Relaxed structures: Pb2HfTiO6

In Pb2HfTiO6, every Ti atom was replaced by Zr, Nb or Sn. Each began in the structure of Pb2HfTiO6, and the atoms and the lattice relaxed within its symmetry.

Pb2HfTiO6 (Fm-3m), unstable to distortion according to a learned potential, relaxed in r2SCAN (our DFT code):
{"group": "Fm-3m", "cell": {"a": 8.06}, "sites": [["Hf", "4b", 0, 0, 0.5], ["O", "24e", 0, 0, 0.2432], ["Pb", "8c", 0.25, 0.25, 0.25], ["Ti", "4a", 0, 0, 0]]}

Pb2HfZrO6 (Fm-3m), unstable to distortion according to a learned potential, relaxed in LDA (SIESTA):
{"group": "Fm-3m", "cell": {"a": 8.203}, "sites": [["Hf", "4b", 0, 0, 0.5], ["O", "24e", 0, 0, 0.2512], ["Pb", "8c", 0.25, 0.25, 0.25], ["Zr", "4a", 0, 0, 0]]}

Pb2HfNbO6 (Fm-3m), unstable to distortion according to a learned potential, relaxed in r2SCAN (our DFT code):
{"group": "Fm-3m", "cell": {"a": 8.192}, "sites": [["Hf", "4b", 0, 0, 0.5], ["Nb", "4a", 0, 0, 0], ["O", "24e", 0, 0, 0.2461], ["Pb", "8c", 0.25, 0.25, 0.25]]}

Pb2HfNbO6 (Fm-3m), unstable to distortion according to a learned potential, relaxed in LDA (SIESTA):
{"group": "Fm-3m", "cell": {"a": 8.106}, "sites": [["Hf", "4b", 0, 0, 0.5], ["Nb", "4a", 0, 0, 0], ["O", "24e", 0, 0, 0.2466], ["Pb", "8c", 0.25, 0.25, 0.25]]}

Pb2HfSnO6 (Fm-3m), unstable to distortion according to a learned potential, relaxed in r2SCAN (our DFT code):
{"group": "Fm-3m", "cell": {"a": 8.205}, "sites": [["Hf", "4b", 0, 0, 0.5], ["O", "24e", 0, 0, 0.2488], ["Pb", "8c", 0.25, 0.25, 0.25], ["Sn", "4a", 0, 0, 0]]}

Pb2HfSnO6 (Fm-3m), unstable to distortion according to a learned potential, relaxed in LDA (SIESTA):
{"group": "Fm-3m", "cell": {"a": 8.144}, "sites": [["Hf", "4b", 0, 0, 0.5], ["O", "24e", 0, 0, 0.2504], ["Pb", "8c", 0.25, 0.25, 0.25], ["Sn", "4a", 0, 0, 0]]}

Pb2HfZrO6 (Fm-3m), held on the lattice of Pb2HfTiO6, relaxed in r2SCAN (our DFT code):
{"group": "Fm-3m", "cell": {"a": 8.06}, "sites": [["Hf", "4b", 0, 0, 0.5], ["O", "24e", 0, 0, 0.2508], ["Pb", "8c", 0.25, 0.25, 0.25], ["Zr", "4a", 0, 0, 0]]}

Pb2HfZrO6 (Fm-3m), held on the lattice of Pb2HfTiO6, relaxed in LDA (SIESTA):
{"group": "Fm-3m", "cell": {"a": 7.973}, "sites": [["Hf", "4b", 0, 0, 0.5], ["O", "24e", 0, 0, 0.251], ["Pb", "8c", 0.25, 0.25, 0.25], ["Zr", "4a", 0, 0, 0]]}
